Computed properties of CdIn5 (P4/mmm)

CdIn5 was modelled from AgIn5 (P4/mmm) by replacing Ag by Cd.

How was it computed?
Structure relaxed by r2SCAN in our DFT code. Relaxed separately: the hybrid HSE06 (our DFT code), PBEsol (our DFT code) and the machine-learned potential PET-OMAD-S.

Computing times, on virtual CPUs of a shared Intel Xeon server
Method | k-points | One run
r2SCAN (our DFT code) | 11×11×3 | 2.2 min on 1 CPU
PBEsol (our DFT code) | 11×11×3 | 52 s on 1 CPU
MS2 (VASP) | 11×11×3 | not given
HSE06 (our DFT code) | 9×9×3 | 64 s on 6 CPUs
PET-OMAD-S | n/a | under 1 s on 1 CPU
One run is the wall time to compute the 6-atom cell from scratch, at fixed geometry with those k-points, plus any analysis of its bands, orbitals and charges, which differs between methods.

HSE06 tends to make a metal's bands too wide and its moments too large, so a GGA is often nearer to measurement. The density of states is a broadened average over interpolated bands, and can be 20% or more from the value at the Fermi level itself. The k-mesh alone can make changes of about 3% in the density of states, so its trend here is hardly resolved.

Where are the atoms?
Tetragonal, P4/mmm (No. 123), with a = 3.368 Å, c = 13.494 Å
Cd 1a (0, 0, 0)
In 1d (1/2, 1/2, 1/2), 2g (0, 0, 0.3284), 2h (1/2, 1/2, 0.1583)

What is known of its stability?
At 0 K, r2SCAN finds no imaginary vibration at the zone centre, though PET-OMAD-S finds almost no stiffness against one strain.

What does the calculation predict?
Property | r2SCAN | HSE06 | PBEsol | PET-OMAD-S
Formation energy (eV/atom) | 0.011 | 0.010 | 0.009 | 0.008
Volume per atom (Å³) | 25.50 | 26.04 | 24.78 | 24.85
Bulk modulus (GPa) | n/a | n/a | 46 | n/a
Density of states at E_F (states/eV per atom) | 0.43 | 0.41 | 0.45 | n/a
Highest phonon at Γ (cm⁻¹) | 110 | 110 | 116 | 112

It has no band gap in r2SCAN, and the states at the Fermi level are mainly In p and In s. It has none in HSE06 either.